Relaxed structures: Ba2RuHgN

In Ba2RuHgN, every Ru atom was replaced by Fe, Ir or Pt. Each began in the structure of Ba2RuHgN, and the atoms and the lattice relaxed within its symmetry.

Ba2RuHgN (P4/mmm), relaxed in LDA (our DFT code):
{"group": "P4/mmm", "cell": {"a": 5.636, "c": 3.77}, "sites": [["Ba", "2e", 0, 0.5, 0.5], ["Hg", "1c", 0.5, 0.5, 0], ["N", "1b", 0, 0, 0.5], ["Ru", "1a", 0, 0, 0]]}

Ba2RuHgN (P4/mmm), relaxed in BEEF-vdW (VASP):
{"group": "P4/mmm", "cell": {"a": 5.874, "c": 3.864}, "sites": [["Ba", "2e", 0, 0.5, 0.5], ["Hg", "1c", 0.5, 0.5, 0], ["N", "1b", 0, 0, 0.5], ["Ru", "1a", 0, 0, 0]]}

Ba2RuHgN (P4/mmm), relaxed in HISS (our DFT code):
{"group": "P4/mmm", "cell": {"a": 5.836, "c": 3.777}, "sites": [["Ba", "2e", 0, 0.5, 0.5], ["Hg", "1c", 0.5, 0.5, 0], ["N", "1b", 0, 0, 0.5], ["Ru", "1a", 0, 0, 0]]}

Ba2IrHgN (P4/mmm), relaxed in PBEsol (VASP):
{"group": "P4/mmm", "cell": {"a": 5.751, "c": 3.782}, "sites": [["Ba", "2e", 0, 0.5, 0.5], ["Hg", "1c", 0.5, 0.5, 0], ["Ir", "1a", 0, 0, 0], ["N", "1b", 0, 0, 0.5]]}

Ba2IrHgN (P4/mmm), relaxed in LDA (our DFT code):
{"group": "P4/mmm", "cell": {"a": 5.685, "c": 3.746}, "sites": [["Ba", "2e", 0, 0.5, 0.5], ["Hg", "1c", 0.5, 0.5, 0], ["Ir", "1a", 0, 0, 0], ["N", "1b", 0, 0, 0.5]]}

Ba2IrHgN (P4/mmm), relaxed in BEEF-vdW (VASP):
{"group": "P4/mmm", "cell": {"a": 5.916, "c": 3.842}, "sites": [["Ba", "2e", 0, 0.5, 0.5], ["Hg", "1c", 0.5, 0.5, 0], ["Ir", "1a", 0, 0, 0], ["N", "1b", 0, 0, 0.5]]}

Ba2IrHgN (P4/mmm), relaxed in r2SCAN+SOC (our DFT code):
{"group": "P4/mmm", "cell": {"a": 5.858, "c": 3.78}, "sites": [["Ba", "2e", 0, 0.5, 0.5], ["Hg", "1c", 0.5, 0.5, 0], ["Ir", "1a", 0, 0, 0], ["N", "1b", 0, 0, 0.5]]}

Ba2IrHgN (P4/mmm), relaxed in HSE06 (our DFT code):
{"group": "P4/mmm", "cell": {"a": 5.88, "c": 3.758}, "sites": [["Ba", "2e", 0, 0.5, 0.5], ["Hg", "1c", 0.5, 0.5, 0], ["Ir", "1a", 0, 0, 0], ["N", "1b", 0, 0, 0.5]]}

Ba2IrHgN (P4/mmm), relaxed in HISS (our DFT code):
{"group": "P4/mmm", "cell": {"a": 5.887, "c": 3.74}, "sites": [["Ba", "2e", 0, 0.5, 0.5], ["Hg", "1c", 0.5, 0.5, 0], ["Ir", "1a", 0, 0, 0], ["N", "1b", 0, 0, 0.5]]}

Ba2PtHgN (P4/mmm), relaxed in PBEsol (VASP):
{"group": "P4/mmm", "cell": {"a": 5.779, "c": 3.815}, "sites": [["Ba", "2e", 0, 0.5, 0.5], ["Hg", "1c", 0.5, 0.5, 0], ["N", "1b", 0, 0, 0.5], ["Pt", "1a", 0, 0, 0]]}

Ba2PtHgN (P4/mmm), relaxed in LDA (our DFT code):
{"group": "P4/mmm", "cell": {"a": 5.708, "c": 3.786}, "sites": [["Ba", "2e", 0, 0.5, 0.5], ["Hg", "1c", 0.5, 0.5, 0], ["N", "1b", 0, 0, 0.5], ["Pt", "1a", 0, 0, 0]]}

Ba2PtHgN (P4/mmm), relaxed in BEEF-vdW (VASP):
{"group": "P4/mmm", "cell": {"a": 5.932, "c": 3.903}, "sites": [["Ba", "2e", 0, 0.5, 0.5], ["Hg", "1c", 0.5, 0.5, 0], ["N", "1b", 0, 0, 0.5], ["Pt", "1a", 0, 0, 0]]}

Ba2PtHgN (P4/mmm), relaxed in r2SCAN+SOC (our DFT code):
{"group": "P4/mmm", "cell": {"a": 5.876, "c": 3.828}, "sites": [["Ba", "2e", 0, 0.5, 0.5], ["Hg", "1c", 0.5, 0.5, 0], ["N", "1b", 0, 0, 0.5], ["Pt", "1a", 0, 0, 0]]}

Ba2PtHgN (P4/mmm), relaxed in HSE06 (our DFT code):
{"group": "P4/mmm", "cell": {"a": 5.898, "c": 3.821}, "sites": [["Ba", "2e", 0, 0.5, 0.5], ["Hg", "1c", 0.5, 0.5, 0], ["N", "1b", 0, 0, 0.5], ["Pt", "1a", 0, 0, 0]]}

Ba2PtHgN (P4/mmm), relaxed in HISS (our DFT code):
{"group": "P4/mmm", "cell": {"a": 5.901, "c": 3.804}, "sites": [["Ba", "2e", 0, 0.5, 0.5], ["Hg", "1c", 0.5, 0.5, 0], ["N", "1b", 0, 0, 0.5], ["Pt", "1a", 0, 0, 0]]}
